Relaxed structures from a DFT study of interstitial C in Nb2O5 (C2/c)

They can include metastable forms and reference structures, such as a clean host or a free molecule. Learned potentials proposed many of the starting structures, and made any amorphous part.

A periodic cell (CNb20O50, charge +1, net moment 1 μB), relaxed in DD-RSH-CAM:
71
Lattice="6.3972 -7.3394 0.0298 -7.8231 -2.4465 5.3619 -4.9713 -7.3394 -5.4214" pbc="T T T"
Nb -0.69 -13.53 -4.164
O -5.338 -6.831 -4.076
Nb -3.507 -11.064 -4.019
Nb -3.529 -6.191 -3.988
O -1.822 -15.02 -3.447
O -1.717 -10.13 -3.374
O 2.189 -12.039 -2.763
O -4.218 -9.556 -2.783
O -7.182 -10.043 -2.67
O -0.716 -12.568 -2.629
O -0.762 -7.587 -2.572
O -3.189 -11.923 -2.079
O 3.169 -9.479 -2.001
O -3.247 -7.044 -1.998
Nb -1.399 -11.17 -1.464
O 0.386 -10.455 -1.356
Nb -7.929 -8.548 -1.406
Nb -4.328 -8.524 -1.353
O -6.091 -7.934 -1.413
Nb -1.414 -6.096 -1.357
Nb 2.177 -11.026 -1.317
Nb 2.187 -6.07 -1.315
O 0.396 -5.486 -1.334
Nb -4.299 -13.333 -1.139
O -6.206 -12.58 -1.119
O -2.462 -14.37 -0.682
O -2.373 -9.511 -0.687
O 3.968 -7.055 -0.652
O -2.411 -4.596 -0.671
O -8.887 -11.872 -0.642
O 1.512 -7.703 -0.201
O -4.897 -10.018 -0.099
O -4.873 -5.198 -0.085
O 1.467 -2.705 -0.057
O -4.93 -14.925 -0.004
O -7.877 -14.475 0.052
O -1.478 -12.043 0.073
O -7.888 -9.532 0.058
O -1.417 -7.114 0.085
O -1.451 -2.232 0.1
O -10.347 -10.125 0.646
O -3.916 -2.867 0.627
O -3.878 -7.695 0.688
O 2.429 -5.246 0.664
O -3.98 -12.525 0.766
Nb -2.097 -8.814 1.036
Nb -8.59 -11.025 1.332
O -0.332 -9.3 1.277
Nb 1.547 -8.684 1.252
O -6.72 -6.771 1.35
Nb -8.519 -6.194 1.313
Nb -2.112 -3.752 1.34
O -6.784 -11.617 1.371
Nb -5.01 -11.013 1.379
Nb -4.897 -6.192 1.377
O -0.337 -4.358 1.394
O -3.085 -10.063 2.029
O -9.519 -7.684 2.001
O -3.108 -5.273 2.076
O 0.583 -7.163 2.322
O -5.599 -9.523 2.576
O -5.598 -4.687 2.628
O -1.626 -7.469 2.736
O -8.554 -5.16 2.758
C -0.47 -7.072 2.997
O -4.558 -7.079 3.341
O -4.704 -2.119 3.346
Nb -2.875 -11.049 4.018
O -1.081 -10.381 4.046
Nb -2.896 -5.941 4.104
Nb -5.707 -3.647 4.058

A periodic cell (CNb20O50), relaxed in DD-RSH-CAM:
71
Lattice="6.3972 -7.3394 0.0298 -7.8231 -2.4465 5.3619 -4.9713 -7.3394 -5.4214" pbc="T T T"
Nb -3.471 -10.987 -4.064
Nb -0.723 -13.482 -4.027
Nb -3.545 -6.323 -3.868
O -5.45 -6.842 -3.832
O -1.757 -14.995 -3.358
O -1.696 -10.05 -3.426
O 2.214 -11.979 -2.809
O -4.188 -9.46 -2.824
O -0.761 -12.429 -2.589
O -7.16 -10.011 -2.63
O -0.721 -7.581 -2.58
O -3.158 -11.752 -2.064
O 3.187 -9.464 -2.012
O -3.204 -7.012 -1.965
Nb -4.207 -13.254 -1.484
O -6.036 -12.818 -1.368
Nb -7.835 -8.502 -1.404
Nb 2.198 -10.998 -1.331
Nb -1.385 -10.947 -1.348
O 0.429 -10.345 -1.347
Nb -4.23 -8.557 -1.31
O -6.032 -7.941 -1.314
Nb -1.376 -6.061 -1.347
Nb 2.21 -6.091 -1.303
O 0.411 -5.47 -1.309
O -2.427 -14.307 -0.736
O -8.816 -11.887 -0.738
O -2.419 -9.426 -0.674
O -2.401 -4.558 -0.677
O 3.987 -7.009 -0.642
O -5.7 -15.64 -0.339
C -4.809 -14.874 -0.153
O -4.899 -10.058 -0.131
O 1.507 -7.597 -0.091
O -4.889 -5.155 -0.143
O 1.502 -2.68 -0.125
O -7.898 -14.398 0.084
O -1.44 -11.94 0.093
O -7.889 -9.502 0.069
O -1.439 -7.066 0.119
O -1.452 -2.196 0.092
O -3.933 -12.538 0.638
O -10.337 -10.114 0.654
O -3.942 -7.658 0.683
O 2.421 -5.185 0.698
O -3.934 -2.764 0.667
O -6.708 -11.624 1.32
Nb -8.499 -11.002 1.303
Nb -2.131 -8.571 1.324
O -6.745 -6.726 1.297
Nb -8.585 -6.181 1.283
Nb -4.952 -6.144 1.328
Nb -2.129 -3.696 1.343
Nb -4.906 -11.03 1.357
O -0.334 -9.18 1.362
Nb 1.475 -8.594 1.371
O -0.313 -4.261 1.408
O -3.145 -10.093 2.001
O -9.479 -7.68 2.043
O -3.126 -5.202 2.001
O -5.596 -4.632 2.541
O -5.609 -9.524 2.591
O 0.762 -7.018 2.567
O -8.595 -5.156 2.722
O -2.179 -7.574 2.79
O -4.648 -7 3.357
O -4.686 -2.094 3.373
Nb -2.867 -11.001 4.013
Nb -2.888 -6.089 4.023
Nb -5.632 -3.656 4.01
O -7.455 -3.135 3.954

A periodic cell (CNb20O50, charge +3, net moment 1 μB), relaxed in DD-RSH-CAM:
71
Lattice="6.3972 -7.3394 0.0298 -7.8231 -2.4465 5.3619 -4.9713 -7.3394 -5.4214" pbc="T T T"
Nb -3.584 -11.026 -4.09
O 1.054 -14.043 -4.014
Nb -0.769 -13.469 -4.034
Nb -3.526 -6.185 -4.014
O -1.765 -10.081 -3.438
O -1.72 -14.942 -3.331
O 2.201 -11.961 -2.751
O -4.224 -9.516 -2.822
O -0.715 -12.361 -2.605
O -7.165 -10.007 -2.533
O -0.437 -7.98 -2.155
O -3.134 -7.029 -2.061
O -3.27 -11.879 -2.016
O 3.117 -9.443 -1.988
Nb -1.654 -11.059 -1.419
O 0.328 -9.903 -1.354
Nb -4.255 -8.512 -1.366
Nb 2.189 -5.998 -1.38
Nb -4.284 -13.499 -1.3
O -6.048 -12.815 -1.35
Nb 2.27 -11.014 -1.284
C 0.314 -8.593 -1.341
Nb -7.835 -8.492 -1.324
O -6.043 -7.888 -1.346
Nb -1.464 -6.029 -1.319
O 0.337 -5.5 -1.332
O -2.458 -14.321 -0.663
O -8.816 -11.897 -0.686
O -2.478 -9.429 -0.671
O -2.46 -4.509 -0.676
O 3.782 -7.035 -0.615
O 1.051 -7.987 -0.516
O -4.933 -10.026 -0.155
O -4.917 -14.946 -0.095
O -5.04 -4.996 -0.148
O 1.446 -2.693 -0.139
O -7.946 -14.449 0.002
O -1.496 -11.924 0.086
O -1.526 -7.025 0.135
O -1.502 -2.153 0.126
O -7.896 -9.471 0.17
O -4.022 -7.574 0.629
O -3.96 -12.536 0.68
O -10.351 -10.122 0.668
O 2.354 -5.255 0.694
O -3.928 -2.732 0.717
Nb -8.562 -11.201 1.026
O -6.793 -11.634 1.304
Nb -4.94 -10.985 1.319
Nb -2.188 -8.622 1.276
O -6.787 -6.672 1.306
Nb -8.602 -6.134 1.331
Nb -4.997 -6.082 1.297
O -0.391 -4.269 1.346
O -0.465 -9.203 1.395
Nb -2.187 -3.634 1.418
Nb 1.421 -8.704 1.565
O -3.221 -10.104 2
O -9.519 -7.714 2.027
O -3.195 -5.169 2.008
O -5.657 -9.49 2.548
O 0.731 -7.063 2.602
O -5.678 -4.584 2.581
O -2.228 -7.596 2.79
O -8.639 -5.131 2.79
O -4.737 -6.966 3.295
O -4.68 -2.107 3.423
Nb -2.815 -6.186 3.926
Nb -2.95 -10.977 4.046
O -1.153 -10.319 4.047
Nb -5.796 -3.614 4.039

A periodic cell (CNb20O50, charge +4), relaxed in HSE06:
71
Lattice="6.3972 -7.3394 0.0298 -7.8231 -2.4465 5.3619 -4.9713 -7.3394 -5.4214" pbc="T T T"
Nb -0.748 -13.643 -4.314
O 1.027 -14.109 -4.063
Nb -3.533 -6.1 -4.087
Nb -3.529 -11.082 -4.028
O -1.764 -14.986 -3.443
O -1.704 -10.167 -3.349
O 2.17 -11.927 -2.84
O -4.215 -9.509 -2.803
O -7.099 -9.944 -2.623
O -0.805 -7.589 -2.551
O -0.423 -12.851 -2.159
O -3.125 -11.917 -2.058
O 3.109 -9.403 -2.057
O -3.28 -6.986 -2.019
Nb -4.223 -13.405 -1.379
Nb 2.181 -10.89 -1.386
Nb -8.022 -8.604 -1.431
O -6.062 -7.447 -1.377
C -6.063 -6.124 -1.365
O -6.017 -12.715 -1.327
Nb -1.458 -10.908 -1.314
O 0.34 -10.352 -1.339
Nb -4.148 -8.567 -1.323
Nb -1.542 -6.089 -1.329
Nb 1.973 -6.139 -1.279
O 0.264 -5.408 -1.342
O -2.457 -14.314 -0.679
O -8.859 -11.869 -0.718
O -2.469 -9.385 -0.664
O -2.608 -4.577 -0.655
O 3.961 -6.995 -0.633
O -5.317 -5.519 -0.537
O -4.941 -14.923 -0.178
O -5.049 -9.911 -0.159
O 1.402 -7.634 -0.149
O 1.46 -2.722 -0.096
O -7.873 -9.473 0.082
O -1.539 -2.207 0.065
O -7.881 -14.349 0.18
O -1.497 -11.908 0.151
O -1.508 -7.04 0.162
O -10.354 -10.097 0.647
O -3.97 -12.499 0.662
O -3.975 -7.62 0.739
O 2.437 -5.244 0.712
O -4.048 -2.824 0.673
O -6.781 -11.614 1.306
Nb -8.6 -11.034 1.339
Nb -5.006 -10.991 1.296
Nb -8.605 -6.149 1.272
Nb -2.187 -3.687 1.349
O -0.408 -9.209 1.372
Nb 1.37 -8.629 1.361
Nb -2.195 -8.532 1.432
O -6.76 -6.744 1.351
O -0.379 -4.297 1.374
Nb -4.976 -6.27 1.633
O -3.201 -10.068 2.016
O -9.59 -7.645 1.953
O -3.215 -5.186 2.02
O -5.683 -4.565 2.522
O -5.707 -9.493 2.57
O 0.732 -7.066 2.58
O -8.587 -5.16 2.788
O -2.211 -7.549 2.912
O -4.75 -6.991 3.365
O -4.69 -2.078 3.382
Nb -2.816 -11.047 3.954
O -1.083 -10.325 4.082
Nb -2.802 -6.018 4.116
Nb -5.713 -3.702 4.086
